Relaxed structures from a DFT study of interstitial Ar in MoS2 (P63/mmc)

They can include metastable forms and reference structures, such as a clean host or a free molecule. Learned potentials proposed many of the starting structures, and made any amorphous part.

A periodic cell (ArMo18S36), relaxed in r2SCAN+rVV10:
55
Lattice="9.5196 0 0 4.7598 8.2442 0 0 0 12.4361" pbc="T T T"
S 4.763 0.945 1.748
S 3.196 3.66 1.749
S 6.327 3.658 1.748
S 9.521 3.657 1.706
S 7.924 6.424 1.706
S 11.116 6.423 1.707
S 1.683 0.976 1.825
S 7.843 0.97 1.827
S 4.759 6.314 1.829
Mo 9.519 1.841 3.295
Mo 3.201 1.852 3.344
Mo 6.319 1.853 3.344
Mo 4.761 4.55 3.346
Mo 7.932 4.582 3.263
Mo 11.102 4.582 3.263
Mo 6.353 7.327 3.296
Mo 9.517 7.328 3.264
Mo 12.679 7.324 3.301
S 9.52 3.68 4.816
S 7.944 6.41 4.816
S 11.091 6.407 4.819
S 1.587 0.92 4.854
S 4.762 0.889 4.869
S 7.937 0.921 4.856
S 3.147 3.685 4.869
S 6.376 3.684 4.869
S 4.763 6.42 4.856
S 3.188 1.837 7.611
S 6.335 1.834 7.613
S 9.516 1.824 7.573
S 4.759 4.564 7.613
S 7.903 4.56 7.561
S 11.132 4.559 7.56
S 6.341 7.324 7.574
S 12.692 7.324 7.575
S 9.517 7.355 7.561
Mo 1.599 0.921 9.129
Mo 7.926 0.917 9.133
Mo 9.518 3.694 9.084
Mo 4.76 6.403 9.134
Mo 7.96 6.391 9.085
Mo 11.078 6.392 9.085
Mo 4.762 0.916 9.166
Mo 3.177 3.662 9.166
Mo 6.347 3.662 9.167
S 9.521 1.93 10.601
S 6.436 7.274 10.603
S 12.596 7.269 10.604
S 3.163 1.821 10.722
S 6.355 1.82 10.724
S 4.758 4.587 10.724
S 7.952 4.586 10.682
S 11.083 4.584 10.681
S 9.516 7.299 10.681
Ar -0.001 0 12.433

A periodic cell (ArMo38S76), relaxed in r2SCAN+rVV10:
115
Lattice="-11.1062 -8.2442 0 1.5866 -13.7404 0 -3.1732 -5.4962 12.4361" pbc="T T T"
Ar 0 0 0
S -6.334 -18.332 1.646
S -7.932 -15.583 1.605
S -4.741 -15.557 1.605
S -9.536 -12.819 1.647
S -6.359 -12.807 1.605
S -3.162 -12.801 1.647
S -4.773 -10.063 1.618
S -3.172 -7.323 1.609
S 0.004 -7.34 1.618
S -4.744 -4.565 1.619
S -9.517 -18.352 1.653
S -1.551 -15.546 1.655
S -7.966 -10.051 1.653
S -1.591 -10.086 1.651
S -6.356 -7.309 1.651
S -1.567 -4.572 1.651
S -7.846 -21.012 1.8
S -0.084 -12.766 1.801
S -11.105 -10.172 1.802
Mo -7.925 -17.399 3.184
Mo -4.75 -17.384 3.171
Mo -9.509 -14.665 3.172
Mo -6.344 -14.649 3.152
Mo -3.173 -14.643 3.186
Mo -7.935 -11.906 3.185
Mo -4.775 -11.901 3.173
Mo -6.348 -9.153 3.191
Mo 0.002 -9.158 3.191
Mo -3.18 -9.147 3.176
Mo -4.748 -6.403 3.177
Mo -1.587 -6.419 3.176
Mo -3.168 -3.656 3.192
Mo -9.517 -20.133 3.274
Mo -6.295 -20.117 3.276
Mo -0.008 -14.654 3.275
Mo -11.103 -11.961 3.276
Mo -1.636 -11.873 3.276
Mo -9.509 -9.161 3.273
S -3.175 -18.31 4.726
S -11.098 -15.568 4.728
S -7.916 -15.564 4.719
S -4.767 -15.556 4.719
S -6.349 -12.831 4.721
S -4.762 -10.074 4.728
S -3.172 -7.324 4.727
S -7.907 -21.049 4.823
S -9.511 -18.279 4.768
S -6.324 -18.259 4.764
S -1.617 -15.578 4.767
S -9.479 -12.865 4.765
S -3.231 -12.825 4.766
S -0.024 -12.801 4.824
S -11.104 -10.1 4.823
S -7.906 -10.092 4.767
S -1.603 -10.018 4.769
S -6.293 -7.334 4.769
S -1.618 -4.618 4.767
S -1.588 -17.38 7.613
S -12.669 -14.68 7.612
S -4.785 -6.432 7.613
S -11.074 -22.863 7.669
S -9.521 -20.157 7.709
S -6.399 -20.147 7.667
S -11.089 -17.463 7.666
S -7.931 -17.407 7.708
S -4.787 -17.389 7.669
S -9.462 -14.656 7.67
S -6.344 -14.649 7.715
S -3.214 -14.616 7.67
S -11.076 -11.903 7.669
S -7.926 -11.925 7.717
S -4.777 -11.917 7.717
S -1.595 -11.913 7.708
S -9.518 -9.171 7.71
S -6.368 -9.221 7.671
S -3.182 -9.202 7.668
Mo -9.525 -23.825 9.244
Mo -12.695 -18.323 9.245
Mo -6.345 -18.328 9.245
Mo -3.184 -18.32 9.163
Mo -11.057 -15.608 9.159
Mo -1.59 -15.52 9.16
Mo -12.684 -12.827 9.161
Mo -6.397 -7.364 9.16
Mo -3.176 -7.348 9.162
Mo -11.105 -21.062 9.26
Mo -7.945 -21.077 9.259
Mo -9.513 -18.334 9.26
Mo -7.918 -15.58 9.263
Mo -4.758 -15.575 9.251
Mo -9.52 -12.838 9.25
Mo -6.349 -12.832 9.284
Mo -3.184 -12.816 9.264
Mo -7.943 -10.097 9.265
Mo -4.768 -10.082 9.252
S -1.587 -17.309 10.634
S -12.609 -14.715 10.635
S -4.847 -6.469 10.636
S -11.125 -22.909 10.785
S -7.949 -22.916 10.817
S -9.521 -20.158 10.827
S -6.336 -20.172 10.785
S -12.697 -20.141 10.818
S -11.102 -17.395 10.785
S -7.92 -17.418 10.818
S -4.727 -17.43 10.783
S -9.531 -14.68 10.789
S -6.334 -14.674 10.831
S -3.157 -14.662 10.79
S -11.142 -11.935 10.781
S -7.952 -11.923 10.831
S -4.761 -11.898 10.831
S -6.358 -9.149 10.79
S -3.176 -9.129 10.783

A periodic cell (ArMo18S36), relaxed in HSE06:
{"group": "P-1", "cell": {"a": 9.52, "b": 9.52, "c": 12.436, "alpha": 90.0, "beta": 90.0, "gamma": 120.0}, "sites": [["Ar", "1g", 0, 0.5, 0.5], ["Mo", "2i", 0.1112, 0.0551, 0.7631], ["Mo", "2i", 0.1113, 0.7229, 0.7655], ["Mo", "2i", 0.1118, 0.3877, 0.7659], ["Mo", "2i", 0.2232, 0.6118, 0.2346], ["Mo", "2i", 0.2243, 0.2764, 0.2305], ["Mo", "2i", 0.2244, 0.9481, 0.2305], ["Mo", "2i", 0.4443, 0.0553, 0.7631], ["Mo", "2i", 0.4444, 0.3883, 0.7631], ["Mo", "2i", 0.4476, 0.7238, 0.7695], ["S", "2i", 0.1077, 0.0536, 0.1098], ["S", "2i", 0.1115, 0.7219, 0.1108], ["S", "2i", 0.1115, 0.3892, 0.1109], ["S", "2i", 0.1147, 0.057, 0.3569], ["S", "2i", 0.1172, 0.7342, 0.3518], ["S", "2i", 0.1179, 0.3827, 0.3519], ["S", "2i", 0.2209, 0.9428, 0.6396], ["S", "2i", 0.2211, 0.2781, 0.6397], ["S", "2i", 0.2211, 0.6108, 0.8892], ["S", "2i", 0.2226, 0.9457, 0.8862], ["S", "2i", 0.2229, 0.2764, 0.8863], ["S", "2i", 0.2335, 0.6165, 0.6483], ["S", "2i", 0.4435, 0.0574, 0.3569], ["S", "2i", 0.4436, 0.7217, 0.3604], ["S", "2i", 0.4439, 0.386, 0.3569], ["S", "2i", 0.4462, 0.7231, 0.1139], ["S", "2i", 0.4469, 0.0537, 0.1097], ["S", "2i", 0.447, 0.393, 0.1097]]}

A periodic cell (ArMo18S36), relaxed in DD-RSH-CAM:
{"group": "P-1", "cell": {"a": 9.52, "b": 9.52, "c": 12.436, "alpha": 90.0, "beta": 90.0, "gamma": 120.0}, "sites": [["Ar", "1g", 0, 0.5, 0.5], ["Mo", "2i", 0.1113, 0.0551, 0.7632], ["Mo", "2i", 0.1114, 0.7229, 0.7655], ["Mo", "2i", 0.1119, 0.3877, 0.766], ["Mo", "2i", 0.2232, 0.6118, 0.2345], ["Mo", "2i", 0.2243, 0.2764, 0.2305], ["Mo", "2i", 0.2244, 0.9481, 0.2305], ["Mo", "2i", 0.4443, 0.0553, 0.7631], ["Mo", "2i", 0.4444, 0.3882, 0.7632], ["Mo", "2i", 0.4476, 0.7239, 0.7696], ["S", "2i", 0.1076, 0.0536, 0.1097], ["S", "2i", 0.1115, 0.7218, 0.1107], ["S", "2i", 0.1115, 0.3892, 0.1108], ["S", "2i", 0.1147, 0.057, 0.3568], ["S", "2i", 0.1172, 0.7343, 0.3517], ["S", "2i", 0.118, 0.3827, 0.3518], ["S", "2i", 0.2209, 0.9428, 0.6397], ["S", "2i", 0.2211, 0.2781, 0.6398], ["S", "2i", 0.2211, 0.6108, 0.8893], ["S", "2i", 0.2226, 0.9457, 0.8862], ["S", "2i", 0.2229, 0.2764, 0.8863], ["S", "2i", 0.2335, 0.6165, 0.6484], ["S", "2i", 0.4436, 0.0573, 0.3569], ["S", "2i", 0.4436, 0.7217, 0.3604], ["S", "2i", 0.4439, 0.3861, 0.3568], ["S", "2i", 0.4462, 0.7231, 0.1139], ["S", "2i", 0.4469, 0.0537, 0.1097], ["S", "2i", 0.447, 0.3931, 0.1097]]}
